Relaxed structures: HfTi2V2N5

In HfTi2V2N5, one Hf atom in 5 was replaced by Zr or W. All runs used one cell of 50 atoms, in which the atoms and the lattice relaxed.

HfTi2V2N5 (I4/mmm), relaxed in optPBE-vdW (VASP):
{"group": "I4/mmm", "cell": {"a": 3.029, "c": 21.564}, "sites": [["Hf", "2a", 0, 0, 0], ["N", "2b", 0, 0, 0.5], ["N", "4e", 0, 0, 0.1021], ["N", "4e", 0, 0, 0.2984], ["Ti", "4e", 0, 0, 0.198], ["V", "4e", 0, 0, 0.3933]]}

HfTi2V2N5 (I4/mmm), relaxed in HSE06 (our DFT code):
{"group": "I4/mmm", "cell": {"a": 2.988, "c": 21.395}, "sites": [["Hf", "2a", 0, 0, 0], ["N", "2b", 0, 0, 0.5], ["N", "4e", 0, 0, 0.1024], ["N", "4e", 0, 0, 0.2975], ["Ti", "4e", 0, 0, 0.1972], ["V", "4e", 0, 0, 0.3934]]}

Zr substituting for Hf in HfTi2V2N5 (I4/mmm), 1 in 5, relaxed in r2SCAN (our DFT code) (doubtful: the cells may differ in a second way, such as a distortion that only some of them made, so their differences needn't come from the stated change):
{"group": "I4/m", "cell": {"a": 6.757, "c": 21.348}, "sites": [["Hf", "8h", 0.1023, 0.7014, 0.5], ["N", "2b", 0, 0, 0.5], ["N", "4e", 0, 0, 0.1035], ["N", "4e", 0, 0, 0.298], ["N", "8h", 0.0992, 0.6954, 0], ["N", "16i", 0.1002, 0.7, 0.2011], ["N", "16i", 0.1133, 0.7138, 0.3977], ["Ti", "4e", 0, 0, 0.1954], ["Ti", "16i", 0.0967, 0.6982, 0.3018], ["V", "4e", 0, 0, 0.393], ["V", "16i", 0.0832, 0.6684, 0.1066], ["Zr", "2a", 0, 0, 0]]}

Zr substituting for Hf in HfTi2V2N5 (I4/mmm), 1 in 5, relaxed in PBEsol (our DFT code) (doubtful: this method may have relaxed the cell to another structure than the given one):
{"group": "I4/m", "cell": {"a": 6.693, "c": 21.249}, "sites": [["Hf", "8h", 0.1011, 0.7003, 0.5], ["N", "2b", 0, 0, 0.5], ["N", "4e", 0, 0, 0.1034], ["N", "4e", 0, 0, 0.2987], ["N", "8h", 0.1003, 0.6973, 0], ["N", "16i", 0.1002, 0.6999, 0.2013], ["N", "16i", 0.1015, 0.7011, 0.3974], ["Ti", "4e", 0, 0, 0.1986], ["Ti", "16i", 0.1001, 0.6995, 0.3015], ["V", "4e", 0, 0, 0.3935], ["V", "16i", 0.0984, 0.6972, 0.1062], ["Zr", "2a", 0, 0, 0]]}

Zr substituting for Hf in HfTi2V2N5 (I4/mmm), 1 in 5, relaxed in optPBE-vdW (VASP) (doubtful: the cells may differ in a second way, such as a distortion that only some of them made, so their differences needn't come from the stated change):
{"group": "I4/m", "cell": {"a": 6.802, "c": 21.489}, "sites": [["Hf", "8h", 0.1024, 0.7011, 0.5], ["N", "2b", 0, 0, 0.5], ["N", "4e", 0, 0, 0.1034], ["N", "4e", 0, 0, 0.2982], ["N", "8h", 0.0995, 0.6954, 0], ["N", "16i", 0.1004, 0.7, 0.201], ["N", "16i", 0.1131, 0.7115, 0.3978], ["Ti", "4e", 0, 0, 0.1958], ["Ti", "16i", 0.0974, 0.6981, 0.3017], ["V", "4e", 0, 0, 0.3931], ["V", "16i", 0.0859, 0.6711, 0.1065], ["Zr", "2a", 0, 0, 0]]}

Zr substituting for Hf in HfTi2V2N5 (I4/mmm), 1 in 5, relaxed in HSE06 (our DFT code) (doubtful: the cells may differ in a second way, such as a distortion that only some of them made, so their differences needn't come from the stated change):
{"group": "I4/m", "cell": {"a": 6.727, "c": 21.285}, "sites": [["Hf", "8h", 0.1021, 0.702, 0.5], ["N", "2b", 0, 0, 0.5], ["N", "4e", 0, 0, 0.1038], ["N", "4e", 0, 0, 0.2973], ["N", "8h", 0.0989, 0.6959, 0], ["N", "16i", 0.1003, 0.6999, 0.2016], ["N", "16i", 0.1127, 0.7188, 0.3975], ["Ti", "4e", 0, 0, 0.1943], ["Ti", "16i", 0.096, 0.6978, 0.3026], ["V", "4e", 0, 0, 0.3925], ["V", "16i", 0.0773, 0.6628, 0.1066], ["Zr", "2a", 0, 0, 0]]}

W substituting for Hf in HfTi2V2N5 (I4/mmm), 1 in 5, relaxed in r2SCAN (our DFT code) (doubtful: the cells may differ in a second way, such as a distortion that only some of them made, so their differences needn't come from the stated change):
{"group": "I4/m", "cell": {"a": 6.733, "c": 21.257}, "sites": [["Hf", "8h", 0.1076, 0.699, 0.5], ["N", "2b", 0, 0, 0.5], ["N", "4e", 0, 0, 0.0982], ["N", "4e", 0, 0, 0.2971], ["N", "8h", 0.1001, 0.6973, 0], ["N", "16i", 0.1001, 0.7001, 0.2008], ["N", "16i", 0.1146, 0.713, 0.3977], ["Ti", "4e", 0, 0, 0.1932], ["Ti", "16i", 0.0967, 0.6989, 0.3018], ["V", "4e", 0, 0, 0.3937], ["V", "16i", 0.0848, 0.6692, 0.1056], ["W", "2a", 0, 0, 0]]}

W substituting for Hf in HfTi2V2N5 (I4/mmm), 1 in 5, relaxed in PBEsol (our DFT code) (doubtful: the cells may differ in a second way, such as a distortion that only some of them made, so their differences needn't come from the stated change):
{"group": "I4/m", "cell": {"a": 6.69, "c": 21.097}, "sites": [["Hf", "8h", 0.105, 0.6984, 0.5], ["N", "2b", 0, 0, 0.5], ["N", "4e", 0, 0, 0.0987], ["N", "4e", 0, 0, 0.2975], ["N", "8h", 0.1005, 0.7001, 0], ["N", "16i", 0.1004, 0.7, 0.2006], ["N", "16i", 0.1137, 0.7092, 0.3975], ["Ti", "4e", 0, 0, 0.1944], ["Ti", "16i", 0.0978, 0.6989, 0.3013], ["V", "4e", 0, 0, 0.394], ["V", "16i", 0.0899, 0.6735, 0.1053], ["W", "2a", 0, 0, 0]]}

W substituting for Hf in HfTi2V2N5 (I4/mmm), 1 in 5, relaxed in optPBE-vdW (VASP) (doubtful: the cells may differ in a second way, such as a distortion that only some of them made, so their differences needn't come from the stated change):
{"group": "I4/m", "cell": {"a": 6.778, "c": 21.4}, "sites": [["Hf", "8h", 0.1071, 0.6988, 0.5], ["N", "2b", 0, 0, 0.5], ["N", "4e", 0, 0, 0.0984], ["N", "4e", 0, 0, 0.2973], ["N", "8h", 0.1004, 0.6973, 0], ["N", "16i", 0.1002, 0.7001, 0.2007], ["N", "16i", 0.1141, 0.7107, 0.3978], ["Ti", "4e", 0, 0, 0.1936], ["Ti", "16i", 0.0974, 0.699, 0.3016], ["V", "4e", 0, 0, 0.3937], ["V", "16i", 0.0875, 0.6717, 0.1056], ["W", "2a", 0, 0, 0]]}

W substituting for Hf in HfTi2V2N5 (I4/mmm), 1 in 5, relaxed in HSE06 (our DFT code) (doubtful: the cells may differ in a second way, such as a distortion that only some of them made, so their differences needn't come from the stated change):
{"group": "I4/m", "cell": {"a": 6.703, "c": 21.185}, "sites": [["Hf", "8h", 0.1077, 0.6998, 0.5], ["N", "2b", 0, 0, 0.5], ["N", "4e", 0, 0, 0.0978], ["N", "4e", 0, 0, 0.2962], ["N", "8h", 0.1, 0.6967, 0], ["N", "16i", 0.1001, 0.7001, 0.2011], ["N", "16i", 0.1155, 0.7178, 0.3975], ["Ti", "4e", 0, 0, 0.1922], ["Ti", "16i", 0.0953, 0.6992, 0.3024], ["V", "4e", 0, 0, 0.3932], ["V", "16i", 0.0796, 0.6639, 0.1056], ["W", "2a", 0, 0, 0]]}
